Hexagonal Ca3Al4Sn2 from first principles

The starting structure is a calculated one from the Alexandria database (agm002368549).

Our DFT code relaxed the cell in r2SCAN, with our DFT code's soft PAW datasets, plane waves to 500 eV, Gaussian smearing of 0.1 eV. A copy was also relaxed with the hybrid HSE06 (our DFT code) and PBEsol (our DFT code).

Computing times, on virtual CPUs of a shared AMD EPYC server
Method | k-points | One run
r2SCAN (our DFT code) | 5×5×7 | 34 s on 1 CPU
PBEsol (our DFT code) | 5×5×7 | 26 s on 1 CPU
r2SCAN-L (VASP) | 5×5×7 | not given
r2SCAN+SOC (our DFT code) | 5×5×7 | 78 s on 1 CPU
HSEsol (our DFT code) | 5×5×7 | 66 s on 4 CPUs
HSE06 (our DFT code) | 5×5×7 | 71 s on 4 CPUs
One run is the wall time to compute the 9-atom cell from scratch, at fixed geometry with those k-points, plus any analysis of its bands, orbitals and charges, which differs between methods.

The resistivity is only the part that phonons cause in a perfect, ordered crystal, by the Boltzmann equation with harmonic phonons and no thermal expansion. In tests, half of 74 compounds measured 1.1 to 2 times r2SCAN's value, or 1.2 to 2.1 times PBEsol's, in part from their defects. A quarter measured more, carbides often several times as much, and a few about a third less than was computed. The mean over directions is the inverse of the mean conductivity, and is near a polycrystal's value. HSE06 tends to make a metal's bands too wide and its moments too large, so a GGA is often nearer to measurement.

The crystal is hexagonal, P-62m (No. 189), with a = 7.372 Å, c = 4.545 Å. Its sites are Al 1a (0, 0, 0), 3g (0, 0.7719, 1/2); Ca 3f (0, 0.4142, 0); Sn 2d (1/3, 2/3, 1/2).

At 0 K, r2SCAN finds no imaginary vibration in a supercell of 108 atoms.

Formation energy (eV/atom): r2SCAN gives −0.445, HSE06 gives −0.407, PBEsol gives −0.430
Volume per atom (Å³): r2SCAN gives 23.77, HSE06 gives 23.92, PBEsol gives 23.20
Resistivity from phonons at 300 K (mean over directions), in μΩ cm: r2SCAN gives 28.2, PBEsol gives 25.8
Bulk modulus (GPa): HSE06 gives 51, PBEsol gives 53

It has no band gap in r2SCAN. It has none in HSEsol or HSE06 either.